Relaxed structures: Hf2Zr2WC5

The amount of N in Hf2Zr2WC5 was varied, by putting it in place of one C atom (next to 6 Zr) in cells of 30 and 10 atoms. In each cell the atoms and the lattice relaxed.

Hf2Zr2WC5 (R-3m), relaxed in PBE (VASP):
{"group": "R-3m", "cell": {"a": 3.257, "c": 39.997}, "sites": [["C", "3a", 0, 0, 0], ["C", "6c", 0, 0, 0.1968], ["C", "6c", 0, 0, 0.4026], ["Hf", "6c", 0, 0, 0.1023], ["W", "3b", 0, 0, 0.5], ["Zr", "6c", 0, 0, 0.299]]}

Hf2Zr2WC5 (R-3m), relaxed in r2SCAN (VASP):
{"group": "R-3m", "cell": {"a": 3.252, "c": 39.93}, "sites": [["C", "3a", 0, 0, 0], ["C", "6c", 0, 0, 0.1968], ["C", "6c", 0, 0, 0.4028], ["Hf", "6c", 0, 0, 0.1024], ["W", "3b", 0, 0, 0.5], ["Zr", "6c", 0, 0, 0.299]]}

N substituting for C (next to 6 Zr) in Hf2Zr2WC5 (R-3m), 6.67% N, relaxed in PBE (VASP):
{"group": "C2/m", "cell": {"a": 5.635, "b": 9.768, "c": 13.424, "beta": 98.03}, "sites": [["C", "4g", 0, 0.3335, 0], ["C", "4i", 0.0977, 0.5, 0.7933], ["C", "4i", 0.1967, 0, 0.5923], ["C", "8j", 0.0981, 0.1668, 0.7933], ["C", "8j", 0.1972, 0.3336, 0.5895], ["Hf", "4i", 0.1012, 0, 0.3053], ["Hf", "8j", 0.1022, 0.3335, 0.3078], ["N", "2a", 0, 0, 0], ["W", "2d", 0, 0.5, 0.5], ["W", "4h", 0, 0.1581, 0.5], ["Zr", "4i", 0.2011, 0.5, 0.1028], ["Zr", "8j", 0.2009, 0.1666, 0.1031]]}

N substituting for C (next to 6 Zr) in Hf2Zr2WC5 (R-3m), 6.67% N, relaxed in r2SCAN (VASP):
{"group": "C2/m", "cell": {"a": 5.625, "b": 9.753, "c": 13.403, "beta": 98.0}, "sites": [["C", "4g", 0, 0.3335, 0], ["C", "4i", 0.0978, 0.5, 0.7928], ["C", "4i", 0.1963, 0, 0.593], ["C", "8j", 0.0981, 0.1667, 0.7929], ["C", "8j", 0.1979, 0.3339, 0.5897], ["Hf", "4i", 0.1007, 0, 0.3048], ["Hf", "8j", 0.1021, 0.3335, 0.3084], ["N", "2a", 0, 0, 0], ["W", "2d", 0, 0.5, 0.5], ["W", "4h", 0, 0.1554, 0.5], ["Zr", "4i", 0.2008, 0.5, 0.1029], ["Zr", "8j", 0.2009, 0.1667, 0.1034]]}

N substituting for C (next to 6 Zr) in Hf2Zr2WC5 (R-3m), 20% N, relaxed in PBE (VASP):
10
Lattice="1.6249 2.8145 0 -1.6249 2.8145 0 0 -1.8763 13.203" pbc="T T T"
N 0 0 0
Zr 0 3.753 1.372
C 0 1.876 2.699
Hf 0 0 4.058
C 0 3.753 5.408
W 0 1.876 6.602
C 0 0 7.795
Hf 0 3.753 9.145
C 0 1.876 10.504
Zr 0 0 11.831

N substituting for C (next to 6 Zr) in Hf2Zr2WC5 (R-3m), 20% N, relaxed in r2SCAN (VASP):
10
Lattice="1.6214 2.8083 0 -1.6214 2.8083 0 0 -1.8722 13.1778" pbc="T T T"
N 0 0 0
Zr 0 3.744 1.372
C 0 1.872 2.697
Hf 0 0 4.054
C 0 3.744 5.393
W 0 1.872 6.589
C 0 0 7.785
Hf 0 3.744 9.124
C 0 1.872 10.481
Zr 0 0 11.806
